Relaxed structures: TaNb

In TaNb, every Ta atom was replaced by V or Hf. Each began in the structure of TaNb, and the atoms and the lattice relaxed within its symmetry.

TaNb (Cmmm), relaxed in PBEsol (VASP):
{"group": "Cmmm", "cell": {"a": 3.272, "b": 4.648, "c": 4.632}, "sites": [["Nb", "2c", 0, 0.5, 0.5], ["Ta", "2a", 0, 0, 0]]}

TaNb (Cmmm), relaxed in MS-B86bl (VASP):
{"group": "Cmmm", "cell": {"a": 3.289, "b": 4.662, "c": 4.653}, "sites": [["Nb", "2c", 0, 0.5, 0.5], ["Ta", "2a", 0, 0, 0]]}

VNb (Cmmm), relaxed in PBEsol (VASP):
{"group": "Cmmm", "cell": {"a": 3.164, "b": 4.588, "c": 4.22}, "sites": [["Nb", "2c", 0, 0.5, 0.5], ["V", "2a", 0, 0, 0]]}

VNb (Cmmm), relaxed in LDA (GPAW):
{"group": "Cmmm", "cell": {"a": 3.131, "b": 4.551, "c": 4.18}, "sites": [["Nb", "2c", 0, 0.5, 0.5], ["V", "2a", 0, 0, 0]]}

VNb (Cmmm), relaxed in MS-B86bl (VASP):
{"group": "Cmmm", "cell": {"a": 3.194, "b": 4.623, "c": 4.247}, "sites": [["Nb", "2c", 0, 0.5, 0.5], ["V", "2a", 0, 0, 0]]}

HfNb (Cmmm), unstable to distortion according to a learned potential, relaxed in PBEsol (VASP):
{"group": "Cmmm", "cell": {"a": 3.354, "b": 4.809, "c": 4.753}, "sites": [["Hf", "2a", 0, 0, 0], ["Nb", "2c", 0, 0.5, 0.5]]}

HfNb (Cmmm), unstable to distortion according to a learned potential, relaxed in LDA (GPAW):
{"group": "Cmmm", "cell": {"a": 3.326, "b": 4.766, "c": 4.7}, "sites": [["Hf", "2a", 0, 0, 0], ["Nb", "2c", 0, 0.5, 0.5]]}

HfNb (Cmmm), unstable to distortion according to a learned potential, relaxed in r2SCAN (VASP):
{"group": "Cmmm", "cell": {"a": 3.417, "b": 4.831, "c": 4.801}, "sites": [["Hf", "2a", 0, 0, 0], ["Nb", "2c", 0, 0.5, 0.5]]}

HfNb (Cmmm), unstable to distortion according to a learned potential, relaxed in MS-B86bl (VASP):
{"group": "Cmmm", "cell": {"a": 3.376, "b": 4.832, "c": 4.793}, "sites": [["Hf", "2a", 0, 0, 0], ["Nb", "2c", 0, 0.5, 0.5]]}

VNb (Cmmm), held on the lattice of TaNb, relaxed in PBEsol (VASP):
{"group": "Cmmm", "cell": {"a": 3.272, "b": 4.648, "c": 4.631}, "sites": [["Nb", "2c", 0, 0.5, 0.5], ["V", "2a", 0, 0, 0]]}

VNb (Cmmm), held on the lattice of TaNb, relaxed in LDA (GPAW):
{"group": "Cmmm", "cell": {"a": 3.244, "b": 4.609, "c": 4.585}, "sites": [["Nb", "2c", 0, 0.5, 0.5], ["V", "2a", 0, 0, 0]]}

VNb (Cmmm), held on the lattice of TaNb, relaxed in r2SCAN (VASP):
{"group": "Cmmm", "cell": {"a": 3.309, "b": 4.676, "c": 4.673}, "sites": [["Nb", "2c", 0, 0.5, 0.5], ["V", "2a", 0, 0, 0]]}

VNb (Cmmm), held on the lattice of TaNb, relaxed in MS-B86bl (VASP):
{"group": "Cmmm", "cell": {"a": 3.289, "b": 4.662, "c": 4.652}, "sites": [["Nb", "2c", 0, 0.5, 0.5], ["V", "2a", 0, 0, 0]]}
